Relaxed structures: RbCeS2

In RbCeS2, a fraction x of the Ce atoms was replaced by Nd. Every composition used one cell of 16 atoms with 4 of these sites, and the atoms and the lattice relaxed.

RbNdS2 (R-3m), spin-polarized, relaxed in PBEsol (VASP):
{"group": "R-3m", "cell": {"a": 4.15, "c": 22.553}, "sites": [["Nd", "3b", 0, 0, 0.5], ["Rb", "3a", 0, 0, 0], ["S", "6c", 0, 0, 0.2314]]}
